Computed properties of SrHfMn2Ga10 (Pmmm)

This crystal was derived from SrHfCo2Ga10 (Pmmm; itself made from HoCoGa5 by substitution) by replacing Co by Mn.

Method
VASP relaxed the cell in LDA, with PBE PAW potentials (Mn_pv, Ga_d, Sr_sv, Hf_pv), a 500 eV cutoff, Gaussian smearing of 0.1 eV. That geometry also served for r2SCAN (GPAW). A copy was also relaxed with the machine-learned potential MACE-MPA-0.

Computing times, on virtual CPUs of a shared server
Method | k-points | One run
LDA (VASP) | 8×5×4 | not given
r2SCAN (GPAW) | 8×5×4 | 7.9 min on 8 CPUs
MACE-MPA-0 | n/a | under 1 s on 1 CPU
One run is the wall time to compute the 14-atom cell from scratch, at fixed geometry with those k-points, plus any analysis of its bands, orbitals and charges, which differs between methods.

The density of states is a broadened average over interpolated bands, and can be 20% or more from the value at the Fermi level itself. The properties listed below are for a state with no moment on Mn. The formation energy's elemental references include antiferromagnetic fcc Mn.

Structure
The crystal is orthorhombic (Pmmm). Its primitive cell in extended XYZ format, in Å:
14
Lattice="4.1308 0 0 0 6.7134 0 0 0 8.2893" pbc="T T T"
Mn 0 3.357 0
Mn 0 3.357 4.145
Ga 2.065 0 2.202
Ga 2.065 2.115 0
Ga 0 2.086 2.104
Ga 2.065 4.599 0
Ga 0 4.627 2.104
Ga 2.065 0 6.087
Ga 2.065 2.057 4.145
Ga 0 2.086 6.185
Ga 2.065 4.657 4.145
Ga 0 4.627 6.185
Sr 0 0 0
Hf 0 0 4.145

Stability
At 0 K, MACE-MPA-0 finds it unstable, with imaginary vibration in a supercell of 56 atoms (down to 46i cm⁻¹).

Properties
Property | Method and value
Formation energy (eV/atom) | LDA gives −0.241, MACE-MPA-0 gives −0.238
Volume per atom (Å³) | LDA gives 16.42, MACE-MPA-0 gives 18.25
Bulk modulus (GPa) | MACE-MPA-0 gives 63
Density of states within 0.4 eV of E_F (states/eV per atom) | LDA gives 0.61, r2SCAN gives 0.55

It has no band gap in LDA, and the states at the Fermi level are mainly Mn d.